PbHg3Te4 (Amm2)

PbHg3Te4 was derived from CdHg3Te4 (Amm2; itself made from HgTe by substitution) by replacing Cd by Pb.

Method
r2SCAN: meta-GGA DFT (VASP), gave the structure
PBEsol: plane-wave DFT (GPAW), relaxed for itself
PET-OMat-S: machine-learned potential, relaxed for itself
MS1: meta-GGA DFT (VASP), relaxed for itself

Computing times, on virtual CPUs of a shared AMD EPYC server
Method | k-points | One run
r2SCAN (VASP) | 8×5×5 | not given
r2SCAN (GPAW) | 8×5×5 | 4.7 min on 8 CPUs
PBEsol (GPAW) | 8×5×5 | 2.7 min on 6 CPUs
MS2 (VASP) | 8×5×5 | not given
MS1 (VASP) | 8×5×5 | not given
HSE06 (VASP) | 4×3×3 | not given
PET-OMat-S | n/a | under 1 s on 1 CPU
One run is the wall time to compute the 8-atom cell from scratch, at fixed geometry with those k-points, plus any analysis of its bands, orbitals and charges, which differs between methods.

MS1 is a meta-GGA “made simple”, with one fitted parameter. The density of states is a broadened average over interpolated bands, and can be 20% or more from the value at the Fermi level itself.

Properties
Method | Formation energy (eV/atom) | Volume per atom (Å³) | Bulk modulus (GPa) | Density of states at E_F (states/eV per atom)
r2SCAN | −0.173 | 38.61 | n/a | 0.23
PBEsol | −0.110 | 37.33 | n/a | 0.24
PET-OMat-S | −0.152 | 39.93 | 29 | n/a
MS1 | −0.180 | 37.71 | n/a | 0.23

It has no band gap in r2SCAN, and the states at the Fermi level are mainly Te p.

Stability
At 0 K, PET-OMat-S finds a vibration that is very soft or unstable.

Structure
The crystal is orthorhombic (Amm2). Its primitive cell in JSON:
{"lattice_angstrom": [[4.7024, 0.0, 0.0], [0.0, 4.8852, 6.7225], [0.0, -4.8852, 6.7225]], "species": ["Pb", "Te", "Te", "Te", "Te", "Hg", "Hg", "Hg"], "fractional": [[0.5, 0.0048, 0.0048], [0.0, 0.3729, 0.3729], [0.0, 0.8592, 0.8592], [0.5, 0.862, 0.401], [0.5, 0.401, 0.862], [0.0, 0.4952, 0.0058], [0.0, 0.0058, 0.4952], [0.5, 0.4991, 0.4991]]}